Relaxed structures: Y2C

The outermost plane of Y on both faces of a (10-11) film of Y2C was replaced by Sc, Gd or Lu. The film has 9 atoms in its cell. They relaxed, at the in-plane lattice that an earlier step gave it.

A (10-11) film of Y2C, about 9 Å thick, relaxed in PBEsol (VASP):
9
Lattice="3.5571 0 0 -1.7785 6.1586 0 0 0 20.6632" pbc="T T F"
Y 0 0.916 6.588
C 0 5.816 7.38
Y 1.779 4.222 8.072
Y 1.779 0.511 9.598
C 1.779 5.134 10.332
Y 0 3.599 11.065
Y 1.779 6.046 12.591
C 0 4.453 13.283
Y 1.779 3.194 14.075

A (10-11) film of Y2C, about 9 Å thick, with Sc for the outermost Y, relaxed in PBEsol (VASP):
9
Lattice="3.5571 0 0 -1.7785 6.1586 0 0 0 20.4846" pbc="T T F"
Sc 0 0.908 6.759
C 0 5.918 7.308
Y 1.779 4.27 7.965
Y 1.779 0.533 9.555
C 1.779 5.134 10.242
Y 0 3.577 10.929
Y 1.779 5.999 12.519
C 0 4.351 13.176
Sc 1.779 3.202 13.726

A (10-11) film of Y2C, about 9 Å thick, with Lu for the outermost Y, relaxed in PBEsol (VASP):
9
Lattice="3.5571 0 0 -1.7785 6.1586 0 0 0 20.4846" pbc="T T F"
Lu 0 0.975 6.617
C 0 5.88 7.307
Y 1.779 4.262 7.962
Y 1.779 0.524 9.536
C 1.779 5.134 10.242
Y 0 3.586 10.949
Y 1.779 6.007 12.523
C 0 4.389 13.177
Lu 1.779 3.135 13.867
